Relaxed structures: MoGeSi

Films of MoGeSi with (100) faces were cut to different thicknesses. Each has the bulk's composition, and bare surfaces. Indices refer to the conventional cell of the ordered crystal (Pnma). The in-plane lattice was held at the bulk's, and all atoms relaxed.

The (100) surface of MoGeSi (Pnma), 6.2 Å film, relaxed in PBEsol (GPAW):
12
Lattice="3.3644 0 0 0 8.4879 0 0 0 18.45" pbc="T T F"
Si 2.523 5.258 6.666
Ge 2.523 0.37 6.909
Mo 0.841 7.002 7.703
Mo 2.523 2.721 7.78
Ge 0.841 4.563 8.322
Si 0.841 1.045 8.84
Si 2.523 7.443 9.61
Ge 2.523 3.925 10.128
Mo 2.523 1.486 10.747
Mo 0.841 5.766 10.67
Ge 0.841 8.118 11.541
Si 0.841 3.23 11.785

The (100) surface of MoGeSi (Pnma), 9.3 Å film, relaxed in PBEsol (GPAW):
18
Lattice="3.3644 0 0 0 8.4879 0 0 0 21.5497" pbc="T T F"
Si 2.523 5.266 6.693
Ge 2.523 0.382 6.876
Mo 0.841 7.021 7.723
Mo 2.523 2.75 7.752
Ge 0.841 4.574 8.364
Si 0.841 1.064 8.795
Si 2.523 7.435 9.588
Ge 2.523 3.902 10.124
Mo 2.523 1.5 10.768
Mo 0.841 5.744 10.782
Ge 0.841 8.146 11.426
Si 0.841 3.191 11.962
Si 2.523 5.308 12.755
Ge 2.523 0.33 13.185
Mo 2.523 2.777 13.827
Mo 0.841 6.994 13.798
Ge 0.841 4.626 14.673
Si 0.841 1.022 14.857

The (100) surface of MoGeSi (Pnma), 12.4 Å film, relaxed in PBEsol (GPAW):
24
Lattice="3.3644 0 0 0 8.4879 0 0 0 24.6494" pbc="T T F"
Si 2.523 5.277 6.686
Ge 2.523 0.381 6.867
Mo 2.523 2.749 7.745
Mo 0.841 7.026 7.725
Ge 0.841 4.577 8.354
Si 0.841 1.062 8.791
Si 2.523 7.436 9.588
Ge 2.523 3.895 10.106
Mo 2.523 1.486 10.77
Mo 0.841 5.735 10.79
Ge 0.841 8.149 11.451
Si 0.841 3.171 11.944
Si 2.523 5.317 12.705
Ge 2.523 0.339 13.199
Mo 2.523 2.753 13.859
Mo 0.841 7.002 13.879
Ge 0.841 4.593 14.543
Si 0.841 1.052 15.061
Si 2.523 7.426 15.859
Ge 2.523 3.911 16.296
Mo 2.523 1.462 16.925
Mo 0.841 5.739 16.904
Ge 0.841 8.107 17.782
Si 0.841 3.211 17.964
